Relaxed structures: Mg2Cd2ZnS5

Films of Mg2Cd2ZnS5 with (100) faces were cut to different thicknesses. Each has the bulk's composition, and bare surfaces. Indices refer to the conventional cell of the ordered crystal (Imm2). On the tetragonal axes of the simpler crystal in which Mg and Zn aren't told apart, (100) is of the type {100}. The in-plane lattice was held at the bulk's, and all atoms relaxed.

Mg2Cd2ZnS5 (Imm2), relaxed in r2SCAN+D3(BJ)-ATM:
{"group": "Imm2", "cell": {"a": 4.0, "b": 4.003, "c": 28.449}, "sites": [["Cd", "2a", 0, 0, 0.196], ["Cd", "2a", 0, 0, 0.402], ["Mg", "2a", 0, 0, 0.0049], ["Mg", "2a", 0, 0, 0.799], ["S", "2b", 0, 0.5, 0.142], ["S", "2b", 0, 0.5, 0.3478], ["S", "2b", 0, 0.5, 0.554], ["S", "2b", 0, 0.5, 0.7502], ["S", "2b", 0, 0.5, 0.9562], ["Zn", "2a", 0, 0, 0.5981]]}

The (100) surface of Mg2Cd2ZnS5 (Imm2), 4.0 Å film, relaxed in HSE06:
20
Lattice="4.0277 0 0 0 28.5859 0 0 0 14.998" pbc="T T F"
S 0 13.302 6.312
S 0 18.523 6.274
S 0 1.777 6.375
S 0 7.299 6.401
S 0 24.481 6.443
Zn 2.014 2.618 7.136
Mg 2.014 8.291 7.146
Mg 2.014 14.253 7.099
Cd 2.014 19.641 7.128
Cd 2.014 25.598 7.276
Cd 0 11.305 7.722
Cd 0 5.348 7.87
Zn 0 16.911 7.862
Mg 0 22.584 7.852
Mg 0 28.546 7.899
S 2.014 10.188 8.555
S 2.014 16.07 8.623
S 2.014 21.591 8.597
S 2.014 4.23 8.724
S 2.014 27.595 8.686

The (100) surface of Mg2Cd2ZnS5 (Imm2), 4.0 Å film, relaxed in PBEsol:
20
Lattice="3.9995 0 0 0 28.3558 0 0 0 14.998" pbc="T T F"
S 0 7.292 6.347
S 0 13.136 6.284
S 0 18.407 6.342
S 0 1.748 6.371
S 0 24.3 6.353
Zn 2 2.581 7.133
Mg 2 14.092 7.116
Mg 2 8.253 7.185
Cd 2 19.502 7.233
Cd 2 25.38 7.243
Cd 0 5.324 7.765
Cd 0 11.202 7.755
Mg 0 22.431 7.813
Zn 0 16.759 7.865
Mg 0 28.27 7.882
S 2 10.122 8.645
S 2 15.926 8.627
S 2 4.229 8.656
S 2 21.47 8.651
S 2 27.314 8.714

The (100) surface of Mg2Cd2ZnS5 (Imm2), 4.0 Å film, relaxed in r2SCAN:
20
Lattice="4.0187 0 0 0 28.5597 0 0 0 14.998" pbc="T T F"
S 0 18.468 6.213
S 0 13.338 6.334
S 0 1.843 6.354
S 0 7.236 6.405
S 0 24.451 6.478
Zn 2.009 2.64 7.15
Mg 2.009 8.244 7.148
Mg 2.009 14.286 7.137
Cd 2.009 19.574 7.11
Cd 2.009 25.58 7.312
Cd 0 11.3 7.686
Zn 0 16.92 7.848
Mg 0 0.006 7.861
Cd 0 5.294 7.888
Mg 0 22.524 7.85
S 2.009 10.171 8.52
S 2.009 16.122 8.644
S 2.009 21.516 8.593
S 2.009 27.618 8.664
S 2.009 4.188 8.785

The (100) surface of Mg2Cd2ZnS5 (Imm2), 4.0 Å film, relaxed in r2SCAN+D3(BJ)-ATM:
20
Lattice="4.0031 0 0 0 28.4491 0 0 0 14.998" pbc="T T F"
S 0 18.375 6.2
S 0 1.831 6.337
S 0 13.295 6.314
S 0 7.202 6.411
S 0 24.365 6.465
Zn 2.001 2.625 7.144
Mg 2.001 14.243 7.127
Cd 2.001 19.487 7.104
Mg 2.001 8.215 7.162
Cd 2.001 25.494 7.315
Cd 0 11.27 7.683
Mg 0 22.44 7.836
Mg 0 0.018 7.87
Cd 0 5.263 7.894
Zn 0 16.85 7.854
S 2.001 10.141 8.533
S 2.001 21.427 8.587
S 2.001 16.056 8.661
S 2.001 27.519 8.684
S 2.001 4.151 8.798

The (100) surface of Mg2Cd2ZnS5 (Imm2), 6.0 Å film, relaxed in HSE06:
30
Lattice="4.0277 0 0 0 28.5859 0 0 0 16.9959" pbc="T T F"
S 0 7.282 6.338
S 0 13.03 6.324
S 0 1.643 6.447
S 0 18.313 6.43
S 0 24.244 6.405
Mg 2.014 14.186 6.738
Mg 2.014 8.441 6.753
Cd 2.014 19.638 6.831
Cd 2.014 25.563 6.828
Zn 2.014 2.667 6.903
Mg 0 0.293 8.498
S 2.014 4.347 8.498
Cd 0 5.935 8.498
S 2.014 10.121 8.498
Cd 0 11.693 8.498
S 2.014 15.857 8.498
Zn 0 17.163 8.498
S 2.014 21.522 8.498
Mg 0 22.956 8.498
S 2.014 27.449 8.498
Zn 2.014 2.667 10.093
Mg 2.014 8.441 10.243
Cd 2.014 19.638 10.165
Cd 2.014 25.563 10.168
Mg 2.014 14.186 10.258
S 0 1.643 10.549
S 0 18.313 10.566
S 0 24.244 10.59
S 0 7.282 10.658
S 0 13.03 10.672

The (100) surface of Mg2Cd2ZnS5 (Imm2), 6.0 Å film, relaxed in PBEsol:
30
Lattice="3.9995 0 0 0 28.3558 0 0 0 16.9959" pbc="T T F"
S 0 7.201 6.321
S 0 12.885 6.305
S 0 1.675 6.443
S 0 18.124 6.435
S 0 24.049 6.397
Mg 2 14.056 6.75
Mg 2 8.378 6.765
Zn 2 2.668 6.949
Cd 2 19.434 6.883
Cd 2 25.346 6.885
Mg 0 0.337 8.498
S 2 4.357 8.498
Cd 0 5.93 8.498
S 2 10.069 8.498
Cd 0 11.626 8.498
S 2 15.74 8.498
Zn 0 17.022 8.498
S 2 21.333 8.498
Mg 0 22.78 8.498
S 2 27.25 8.498
Zn 2 2.668 10.046
Cd 2 19.434 10.112
Cd 2 25.346 10.111
Mg 2 8.378 10.23
Mg 2 14.056 10.246
S 0 1.675 10.553
S 0 18.124 10.561
S 0 24.049 10.599
S 0 7.201 10.675
S 0 12.885 10.691

The (100) surface of Mg2Cd2ZnS5 (Imm2), 6.0 Å film, relaxed in r2SCAN:
30
Lattice="4.0187 0 0 0 28.5597 0 0 0 16.9959" pbc="T T F"
S 0 7.278 6.326
S 0 13.01 6.311
S 0 18.256 6.435
S 0 24.217 6.409
S 0 1.674 6.451
Mg 2.009 8.443 6.746
Mg 2.009 14.171 6.729
Zn 2.009 2.677 6.928
Cd 2.009 19.586 6.856
Cd 2.009 25.54 6.855
Mg 0 0.32 8.498
S 2.009 4.36 8.498
Cd 0 5.954 8.498
S 2.009 10.117 8.498
Cd 0 11.696 8.498
S 2.009 15.835 8.498
Zn 0 17.127 8.498
S 2.009 21.491 8.498
Mg 0 22.927 8.498
S 2.009 27.448 8.498
Zn 2.009 2.677 10.068
Cd 2.009 19.586 10.14
Cd 2.009 25.54 10.141
Mg 2.009 8.443 10.25
Mg 2.009 14.171 10.267
S 0 1.674 10.545
S 0 18.256 10.561
S 0 24.217 10.587
S 0 7.278 10.67
S 0 13.01 10.685

The (100) surface of Mg2Cd2ZnS5 (Imm2), 6.0 Å film, relaxed in r2SCAN+D3(BJ)-ATM:
30
Lattice="4.0031 0 0 0 28.4491 0 0 0 16.9959" pbc="T T F"
S 0 7.244 6.323
S 0 12.956 6.306
S 0 1.662 6.447
S 0 18.177 6.432
S 0 24.115 6.406
Mg 2.001 8.415 6.746
Mg 2.001 14.122 6.726
Zn 2.001 2.667 6.928
Cd 2.001 19.512 6.857
Cd 2.001 25.444 6.856
Mg 0 0.323 8.498
S 2.001 4.343 8.498
Cd 0 5.937 8.498
S 2.001 10.08 8.498
Cd 0 11.659 8.498
S 2.001 15.773 8.498
Zn 0 17.062 8.498
S 2.001 21.409 8.498
Mg 0 22.841 8.498
S 2.001 27.344 8.498
Zn 2.001 2.667 10.068
Cd 2.001 19.512 10.139
Cd 2.001 25.444 10.14
Mg 2.001 8.415 10.25
Mg 2.001 14.122 10.27
S 0 1.662 10.549
S 0 18.177 10.564
S 0 24.115 10.59
S 0 7.244 10.673
S 0 12.956 10.69

The (100) surface of Mg2Cd2ZnS5 (Imm2), 8.0 Å film, relaxed in HSE06:
40
Lattice="4.0277 0 0 0 28.5859 0 0 0 18.9939" pbc="T T F"
S 0 24.113 6.056
S 0 1.798 6.151
S 0 7.499 6.411
S 0 13.04 6.639
S 0 18.088 6.577
Cd 2.014 25.396 6.588
Zn 2.014 2.724 6.769
Cd 2.014 19.416 7.031
Mg 2.014 8.559 7.061
Mg 2.014 14.177 7.152
Mg 0 0.2 7.979
Mg 0 22.852 8.119
S 2.014 27.387 8.087
Cd 0 5.862 8.291
S 2.014 4.312 8.446
S 2.014 21.468 8.416
Cd 0 11.657 8.724
Zn 0 17.098 8.676
S 2.014 10.101 8.909
S 2.014 15.819 8.908
S 0 1.526 10.086
S 0 24.394 10.085
Zn 2.014 2.805 10.318
Cd 2.014 25.949 10.27
S 0 18.605 10.548
S 0 7.176 10.577
Cd 2.014 20.155 10.702
Mg 2.014 8.559 10.875
S 0 13.094 10.907
Mg 2.014 14.493 11.015
Mg 0 28.469 11.842
Mg 0 22.852 11.932
Cd 0 5.123 11.963
Zn 0 17.017 12.224
S 2.014 3.795 12.417
Cd 0 11.103 12.406
S 2.014 27.333 12.355
S 2.014 21.792 12.583
S 2.014 16.091 12.843
S 2.014 9.82 12.938

The (100) surface of Mg2Cd2ZnS5 (Imm2), 8.0 Å film, relaxed in PBEsol:
40
Lattice="3.9995 0 0 0 28.3558 0 0 0 18.9939" pbc="T T F"
S 0 23.932 6.048
S 0 1.82 6.153
S 0 7.404 6.4
S 0 12.906 6.626
S 0 17.923 6.593
Cd 2 25.18 6.658
Zn 2 2.705 6.817
Mg 2 8.468 7.1
Cd 2 19.229 7.105
Mg 2 14.053 7.184
Mg 0 0.22 7.978
Mg 0 22.674 8.111
S 2 27.173 8.114
Cd 0 5.817 8.294
S 2 21.29 8.439
S 2 4.284 8.469
Cd 0 11.574 8.72
Zn 0 16.971 8.685
S 2 10.037 8.927
S 2 15.72 8.918
S 0 1.542 10.075
S 0 24.215 10.067
Zn 2 2.793 10.308
Cd 2 25.752 10.274
S 0 18.462 10.525
S 0 7.112 10.554
Cd 2 19.994 10.699
Mg 2 8.496 10.882
S 0 12.995 10.88
Mg 2 14.398 11.016
Mg 0 28.231 11.81
Cd 0 5.051 11.889
Mg 0 22.646 11.894
Zn 0 16.883 12.176
Cd 0 11.002 12.336
S 2 3.745 12.401
S 2 27.084 12.368
S 2 21.582 12.594
S 2 15.998 12.841
S 2 9.754 12.946

The (100) surface of Mg2Cd2ZnS5 (Imm2), 8.0 Å film, relaxed in r2SCAN:
40
Lattice="4.0187 0 0 0 28.5597 0 0 0 18.9939" pbc="T T F"
S 0 24.084 6.053
S 0 1.829 6.161
S 0 7.49 6.408
S 0 13.027 6.633
S 0 18.038 6.581
Cd 2.009 25.364 6.615
Zn 2.009 2.727 6.799
Mg 2.009 8.556 7.065
Mg 2.009 14.173 7.144
Cd 2.009 19.366 7.07
Mg 0 0.214 7.976
Mg 0 22.826 8.116
S 2.009 27.376 8.084
Cd 0 5.859 8.291
S 2.009 21.444 8.417
S 2.009 4.304 8.466
Cd 0 11.66 8.729
Zn 0 17.075 8.679
S 2.009 10.095 8.919
S 2.009 15.81 8.91
S 0 1.53 10.084
S 0 24.375 10.075
Zn 2.009 2.795 10.315
Cd 2.009 25.94 10.265
S 0 18.584 10.528
S 0 7.164 10.577
Cd 2.009 20.139 10.702
Mg 2.009 8.546 10.878
S 0 13.096 10.909
Mg 2.009 14.494 11.018
Mg 0 28.453 11.85
Cd 0 5.086 11.924
Mg 0 22.836 11.929
Zn 0 17.007 12.195
S 2.009 3.758 12.413
Cd 0 11.084 12.378
S 2.009 27.306 12.361
S 2.009 21.77 12.586
S 2.009 16.109 12.833
S 2.009 9.804 12.941

The (100) surface of Mg2Cd2ZnS5 (Imm2), 8.0 Å film, relaxed in r2SCAN+D3(BJ)-ATM:
40
Lattice="4.0031 0 0 0 28.4491 0 0 0 18.9939" pbc="T T F"
S 0 23.979 6.049
S 0 1.827 6.158
S 0 7.468 6.408
S 0 12.972 6.634
S 0 17.949 6.582
Cd 2.001 25.261 6.622
Zn 2.001 2.724 6.805
Mg 2.001 8.535 7.074
Mg 2.001 14.124 7.148
Cd 2.001 19.282 7.08
Mg 0 0.215 7.969
Mg 0 22.735 8.113
S 2.001 27.272 8.082
Cd 0 5.844 8.292
S 2.001 21.357 8.419
S 2.001 4.292 8.474
Cd 0 11.623 8.737
Zn 0 17.004 8.685
S 2.001 10.059 8.933
S 2.001 15.744 8.921
S 0 1.52 10.072
S 0 24.284 10.061
Zn 2.001 2.779 10.309
Cd 2.001 25.847 10.257
S 0 18.516 10.52
S 0 7.133 10.574
Cd 2.001 20.069 10.702
Mg 2.001 8.51 10.88
S 0 13.047 10.912
Mg 2.001 14.44 11.025
Mg 0 28.349 11.846
Cd 0 5.057 11.913
Mg 0 22.76 11.92
Zn 0 16.948 12.189
S 2.001 3.725 12.412
Cd 0 11.037 12.372
S 2.001 27.197 12.36
S 2.001 21.693 12.586
S 2.001 16.052 12.836
S 2.001 9.755 12.945
